Crystal record: RbNaCu2Se2 (P-3m1)

This crystal was derived from KNaCu2Se2 (P-3m1) by replacing K by Rb.

How was it computed?
VASP relaxed the cell in r2SCAN, with PBE PAW potentials (Na_pv, Cu, Se, Rb_sv), a 500 eV cutoff, Gaussian smearing of 0.1 eV. That geometry also served for the hybrid HSE06 (VASP). A copy was also relaxed with PBEsol (VASP) and the machine-learned potential PET-OMat-S.

Computing times, on virtual CPUs of a shared Intel Xeon server
Method | k-points | One run
r2SCAN (VASP) | 10×10×4 | not given
r2SCAN (GPAW) | 10×10×4 | 2.8 min on 4 CPUs
PBEsol (VASP) | 10×10×4 | not given
LAK (VASP) | 10×10×4 | not given
HSE06 (VASP) | 10×10×4 | not given
PET-OMat-S | n/a | under 1 s on 1 CPU
One run is the wall time to compute the 6-atom cell from scratch, at fixed geometry with those k-points, plus any analysis of its bands, orbitals and charges, which differs between methods. HSE06 (VASP) takes its exact exchange from every second k-point along each axis.

Where are the atoms?
The crystal is trigonal (P-3m1). Its primitive cell in extended XYZ format, in Å:
6
Lattice="4.1442 0 0 -2.0721 3.589 0 0 0 9.2098" pbc="T T T"
Na 0 0 4.605
Rb 0 0 0
Cu 0 2.393 2.638
Cu 2.072 1.196 6.572
Se 0 2.393 6.619
Se 2.072 1.196 2.591

What is known of its stability?
At 0 K, PBEsol finds it unstable, with imaginary vibration at the zone centre (down to 36i cm⁻¹).

What does the calculation predict?
Property | Method and value
Band gap (eV) | r2SCAN gives 0.52, HSE06 gives 1.24, PBEsol gives 0.10
Formation energy (eV/atom) | r2SCAN gives −0.769, PBEsol gives −0.621, PET-OMat-S gives −0.632
Volume per atom (Å³) | r2SCAN gives 22.83, PBEsol gives 22.46, PET-OMat-S gives 23.54
Bulk modulus (GPa) | PBEsol gives 41, PET-OMat-S gives 37
Harmonic-mean electron mass (m_e) | r2SCAN gives 0.106
Harmonic-mean hole mass (m_e) | r2SCAN gives 0.20
Shear modulus (GPa) | PBEsol gives 24, PET-OMat-S gives 20

In r2SCAN the gap is direct; the valence edge is mainly Cu d and Se p; the conduction edge is mainly Se s, Cu s and Cu d.